Relaxed structures: ScPdZn

In ScPdZn, every Zn atom was replaced by Ga, Ag or In. Each began in the structure of ScPdZn, and the atoms and the lattice relaxed within its symmetry.

ScPdZn (Cmcm), relaxed in r2SCAN (our DFT code):
{"group": "Cmcm", "cell": {"a": 4.28, "b": 9.109, "c": 5.247}, "sites": [["Pd", "4c", 0, 0.4037, 0.25], ["Sc", "4c", 0, 0.2929, 0.75], ["Zn", "4a", 0, 0, 0]]}

ScPdZn (Cmcm), relaxed in LDA (VASP):
{"group": "Cmcm", "cell": {"a": 4.219, "b": 8.93, "c": 5.15}, "sites": [["Pd", "4c", 0, 0.4035, 0.25], ["Sc", "4c", 0, 0.2927, 0.75], ["Zn", "4a", 0, 0, 0]]}

ScPdGa (Cmcm), relaxed in PBEsol (our DFT code):
{"group": "Cmcm", "cell": {"a": 4.283, "b": 9.017, "c": 5.247}, "sites": [["Ga", "4a", 0, 0, 0], ["Pd", "4c", 0, 0.4026, 0.25], ["Sc", "4c", 0, 0.2972, 0.75]]}

ScPdGa (Cmcm), relaxed in LDA (VASP):
{"group": "Cmcm", "cell": {"a": 4.246, "b": 8.91, "c": 5.198}, "sites": [["Ga", "4a", 0, 0, 0], ["Pd", "4c", 0, 0.4016, 0.25], ["Sc", "4c", 0, 0.2975, 0.75]]}

ScPdAg (P63/mmc), relaxed in PBEsol (our DFT code):
{"group": "P6_3/mmc", "cell": {"a": 4.665, "c": 5.474}, "sites": [["Ag", "2a", 0, 0, 0], ["Pd", "2c", "1/3", "2/3", 0.25], ["Sc", "2d", "1/3", "2/3", 0.75]]}

ScPdAg (P63/mmc), relaxed in LDA (VASP):
{"group": "P6_3/mmc", "cell": {"a": 4.627, "c": 5.385}, "sites": [["Ag", "2a", 0, 0, 0], ["Pd", "2c", "1/3", "2/3", 0.25], ["Sc", "2d", "1/3", "2/3", 0.75]]}

ScPdIn (started in Cmcm), unstable to distortion according to a learned potential, relaxed in PBEsol (our DFT code):
{"group": "P6_3/mmc", "cell": {"a": 4.716, "c": 5.787}, "sites": [["In", "2a", 0, 0, 0], ["Pd", "2c", "1/3", "2/3", 0.25], ["Sc", "2d", "1/3", "2/3", 0.75]]}

ScPdIn (started in Cmcm), unstable to distortion according to a learned potential, relaxed in LDA (VASP):
{"group": "P6_3/mmc", "cell": {"a": 4.669, "c": 5.727}, "sites": [["In", "2a", 0, 0, 0], ["Pd", "2c", "1/3", "2/3", 0.25], ["Sc", "2d", "1/3", "2/3", 0.75]]}

ScPdAg (Cmcm), held on the lattice of ScPdZn, relaxed in r2SCAN (our DFT code):
{"group": "Cmcm", "cell": {"a": 4.279, "b": 9.109, "c": 5.247}, "sites": [["Ag", "4a", 0, 0, 0], ["Pd", "4c", 0, 0.3767, 0.25], ["Sc", "4c", 0, 0.3059, 0.75]]}

ScPdAg (Cmcm), held on the lattice of ScPdZn, relaxed in PBEsol (our DFT code):
{"group": "Cmcm", "cell": {"a": 4.257, "b": 9.026, "c": 5.207}, "sites": [["Ag", "4a", 0, 0, 0], ["Pd", "4c", 0, 0.3772, 0.25], ["Sc", "4c", 0, 0.3065, 0.75]]}

ScPdAg (Cmcm), held on the lattice of ScPdZn, relaxed in LDA (VASP):
{"group": "Cmcm", "cell": {"a": 4.219, "b": 8.93, "c": 5.151}, "sites": [["Ag", "4a", 0, 0, 0], ["Pd", "4c", 0, 0.3768, 0.25], ["Sc", "4c", 0, 0.307, 0.75]]}
